Relaxed structures: MnSiN2

In MnSiN2, every Mn atom was replaced by Be, Mg or Zn. Each began in the structure of MnSiN2, and the atoms and the lattice relaxed within its symmetry.

MgSiN2 (Pna21), held on the lattice of MnSiN2, relaxed in PBEsol:
{"group": "Pna2_1", "cell": {"a": 5.162, "b": 6.33, "c": 5.081}, "sites": [["Mg", "4a", 0.0839, 0.6235, 0.5019], ["N", "4a", 0.0493, 0.0966, 0.8499], ["N", "4a", 0.1061, 0.6535, 0.9143], ["Si", "4a", 0.0714, 0.1248, 0.5079]]}

MgSiN2 (Pna21), held on the lattice of MnSiN2, relaxed in r2SCAN:
{"group": "Pna2_1", "cell": {"a": 5.235, "b": 6.445, "c": 5.074}, "sites": [["Mg", "4a", 0.0844, 0.6232, 0.4982], ["N", "4a", 0.048, 0.0948, 0.8509], ["N", "4a", 0.1084, 0.6555, 0.9172], ["Si", "4a", 0.0703, 0.1251, 0.5077]]}
